Relaxed structures: Cu3AsS4

One point defect at a time was put into Cu3AsS4: Cu vacancy; K interstitial; Zn interstitial. The perfect cell has 32 atoms. Its lattice was held, and the atoms relaxed.

Cu3AsS4 (P-43m), relaxed in PBEsol:
{"group": "P-43m", "cell": {"a": 5.227}, "sites": [["As", "1a", 0, 0, 0], ["Cu", "3c", 0, 0.5, 0.5], ["S", "4e", 0.2564, 0.2564, 0.7436]]}

A neutral Cu vacancy in Cu3AsS4 (P-43m), 32-atom cell, relaxed in PBEsol:
{"group": "I-42m", "cell": {"a": 10.454, "c": 10.454}, "sites": [["As", "8i", 0.2492, 0.2492, 0.0037], ["Cu", "2a", 0, 0, 0], ["Cu", "4c", 0, 0.5, 0], ["Cu", "16j", 0.0044, 0.2482, 0.7454], ["S", "8i", 0.1203, 0.1203, 0.1319], ["S", "8i", 0.1232, 0.1232, 0.6164], ["S", "16j", 0.1224, 0.3767, 0.8723]]}

A neutral Cu vacancy in Cu3AsS4 (P-43m), 32-atom cell, relaxed in r2SCAN:
{"group": "I-42m", "cell": {"a": 10.523, "c": 10.523}, "sites": [["As", "8i", 0.2494, 0.2494, 0.0038], ["Cu", "2a", 0, 0, 0], ["Cu", "4c", 0, 0.5, 0], ["Cu", "16j", 0.0039, 0.2485, 0.7459], ["S", "8i", 0.1221, 0.1221, 0.1295], ["S", "8i", 0.1257, 0.1257, 0.6161], ["S", "16j", 0.1242, 0.3748, 0.8744]]}

A neutral K interstitial in Cu3AsS4 (P-43m), 32-atom cell, relaxed in PBEsol:
33
Lattice="5.2269 5.2269 5.2269 -5.2269 5.2269 -5.2269 -5.2269 -5.2269 5.2269" pbc="T T T"
Cu -5.06 2.87 -2.745
S -1.368 1.541 -1.321
S -3.813 3.877 -1.284
K -6.701 1.527 0.118
Cu -2.612 2.657 0.168
Cu -2.26 7.54 0.369
S -1.092 -1.022 1.136
S -6.388 -1.279 1.319
S -3.894 1.215 1.319
S 1.295 1.418 1.543
S -1.271 3.95 1.468
S 1.331 6.551 1.468
Cu -2.816 5.113 2.482
Cu -2.524 0.006 2.556
S -1.866 7.146 2.635
Cu -7.743 -0.004 2.693
Cu -5.17 2.569 2.693
Cu 0.009 2.719 2.854
Cu 2.561 5.272 2.854
S -3.275 -1.899 3.494
S -1.487 1.421 3.905
S -3.823 3.866 3.943
S -6.353 1.18 4.038
S 1.784 3.496 4.053
As 0.385 4.895 4.939
As -5.099 -4.961 5.099
As -0.213 -0.075 5.099
As -5.006 -0.168 5.332
Cu -2.604 2.665 5.395
Cu -3.334 -1.839 5.788
S 1.076 1.145 6.363
S -1.364 -1.242 6.769
Cu 0.048 2.577 7.783

A neutral K interstitial in Cu3AsS4 (P-43m), 32-atom cell, relaxed in r2SCAN:
33
Lattice="5.2613 5.2613 5.2613 -5.2613 5.2613 -5.2613 -5.2613 -5.2613 5.2613" pbc="T T T"
Cu -5.097 2.866 -2.741
Cu -2.542 5.252 -2.535
S -3.912 3.931 -1.266
K -6.749 1.541 0.123
Cu -2.629 2.671 0.139
Cu -2.268 7.583 0.35
S -1.086 -1.03 1.137
S -6.426 -1.288 1.312
S -3.92 1.219 1.312
S 1.29 1.432 1.504
S -1.288 3.971 1.484
S 1.344 6.603 1.484
Cu -2.812 5.151 2.52
Cu -2.546 0.007 2.555
Cu -5.198 2.596 2.727
S -1.876 7.191 2.658
Cu 0.002 2.716 2.872
Cu 2.599 5.313 2.872
S -3.285 -1.923 3.469
S -6.571 -3.74 3.949
S -1.467 1.363 3.949
S -3.877 3.965 3.995
S -6.367 1.159 4.085
S 1.769 3.545 4.091
As 0.379 4.936 4.992
As -5.148 -5.009 5.176
As -0.198 -0.06 5.176
As -5.05 -0.158 5.427
Cu -2.618 2.683 5.4
Cu -3.371 -1.837 5.751
S 1.084 1.14 6.398
S -1.378 -1.237 6.765
Cu 0.046 2.599 7.816
